Crystal record: Cu4Ge2Te3Se3 (P1)

Cu4Ge2Te3Se3 was modelled from Cu2GeSe3 (Cmc21) by replacing 50% of the Se by Te in an ordered pattern.

The geometry is from r2SCAN (VASP, 500 eV cutoff). Single-point runs followed with the hybrid HSE06 (VASP).

Computing times, on virtual CPUs of a shared Intel Xeon server
Method | k-points | One run
r2SCAN (VASP) | 5×5×5 | 7 min on 16 CPUs
r2SCAN+D3(BJ) (VASP) | 5×5×5 | 8 min on 16 CPUs
r2SCAN50 (VASP) | 3×3×3 | 13 min on 16 CPUs
HSE06 (VASP) | 3×3×3 | 22 min on 16 CPUs
One run is the wall time to compute the 12-atom cell from scratch, at fixed geometry with those k-points, plus any analysis of its bands, orbitals and charges, which differs between methods.

Spin-orbit coupling is left out of the properties listed below, though the crystal holds Te. Optical values are for the mean permittivity over polarisations, from direct transitions, broadened by 0.1 eV or more, and lack excitons, local fields and phonons. They have a k-mesh of their own (8×8×8), which can leave them a few per cent off. For HSE06 they come from the transitions of r2SCAN, all moved by the difference between the direct gaps, which can jump by a few tenths of an eV where that gap changes its k-point or its bands. The onset of absorption is not the band gap. In tests on known crystals, it was typically 23% too low in PBEsol and 8% too low in r2SCAN, but 9% too high with the hybrid HSE06.

Band gap (eV): r2SCAN gives 0.06, HSE06 gives 0.59
Formation energy (eV/atom): r2SCAN gives −0.194
Volume per atom (Å³): r2SCAN gives 24.08
Onset of strong absorption (10 per μm), in eV: r2SCAN gives 1.01, HSE06 gives 1.45

The r2SCAN gap is so narrow that the bands may be crossed or inverted. r2SCAN50 typically makes a semiconductor's gap 2.2 eV too wide. The hybrid r2SCAN50 in the program VASP disagrees on the band gap, giving 2.69 eV.

At 0 K, the machine-learned potential MACE-MPA-0 finds no imaginary vibration in a supercell of 24 atoms. Its r2SCAN energy of mixing from Cu2GeSe3 and Cu2GeTe3 in the Cmc21 structure is +6 meV/atom.

data_Cu4Ge2Te3Se3
_symmetry_space_group_name_H-M 'P1'
_symmetry_Int_Tables_number 1
_cell_length_a 6.76
_cell_length_b 6.995
_cell_length_c 7.018
_cell_angle_alpha 60.54
_cell_angle_beta 89.69
_cell_angle_gamma 89.87
loop_
_atom_site_label
_atom_site_fract_x
_atom_site_fract_y
_atom_site_fract_z
Cu1 0.0169 0.3337 0.0191
Cu2 0.4868 0.6836 0.9798
Cu3 0.992 0.9846 0.6676
Cu4 0.4872 0.0002 0.3468
Ge1 0.5321 0.3091 0.6717
Ge2 0.0307 0.6888 0.3133
Te1 0.1348 0.3216 0.6758
Te2 0.6328 0.6801 0.317
Te3 0.6365 0.3333 0.0121
Se1 0.1315 0.674 0.9928
Se2 0.633 0.9876 0.664
Se3 0.1316 0.0033 0.3398